Crystal record: K2BiSbS2Te2 (Pm)

This crystal was derived from KBiSTe (R3m) by rearranging the K and Bi atoms into a pattern of space group Pm, then making a 1 + 1 superlattice of Bi and Sb (100) planes (on the ordered crystal's own axes).

Structure relaxed by PBEsol in the program VASP. Also run on that structure: the hybrid HSE06 (VASP). Relaxed separately: the machine-learned potential MACE-MPA-0.

Computing times, on virtual CPUs of a shared Intel Xeon server
Method | k-points | One run
PBEsol (VASP) | 6×4×3 | not given
r2SCAN (GPAW) | 6×4×3 | 8.7 min on 8 CPUs
RS-DDH (VASP) | 3×2×2 | not given
HSE06 (VASP) | 4×2×2 | not given
MACE-MPA-0 | n/a | under 1 s on 1 CPU
One run is the wall time to compute the 8-atom cell from scratch, at fixed geometry with those k-points, plus any analysis of its bands, orbitals and charges, which differs between methods. One run of RS-DDH (VASP) leaves out the run for its permittivity. Semilocal runs correct the energies, forces and stresses of HSE06 (VASP) for a coarse k-mesh, and a single run's time leaves them out.

Spin-orbit coupling is left out of the properties listed below, though the crystal holds Bi, Sb and Te. The formation energy's elemental references include the S8 molecule. The HSE06 k-mesh is coarse, which can put its gap about 0.05 eV off.

The crystal is monoclinic (Pm). Its primitive cell in extended XYZ format, in Å:
8
Lattice="-4.2699 0 0 0 2.3138 -7.0428 0 -8.0887 -0.0067" pbc="T T T"
S -2.135 -3.936 -5.481
S 0 -0.688 -5.667
K 0 -5.731 -6.998
K -2.135 1.066 -4.039
Sb -2.135 -4.136 -0.106
Te 0 -5.32 -1.913
Te -2.135 -1.634 -2.015
Bi 0 -2.823 -3.872

Property | PBEsol | HSE06 | MACE-MPA-0
Band gap (eV) | 0.85 | 1.43 | n/a
Formation energy (eV/atom) | −0.639 | n/a | −0.663
Volume per atom (Å³) | 30.41 | n/a | 32.19
Bulk modulus (GPa) | n/a | n/a | 23
Harmonic-mean electron mass (m_e) | 0.180 | 0.205 | n/a

In PBEsol the gap is indirect; the valence edge is mainly Te p and S p; the conduction edge is mainly Bi p and Sb p.

At 0 K, MACE-MPA-0 finds it unstable, with imaginary vibration in a supercell of 16 atoms (down to 35i cm⁻¹).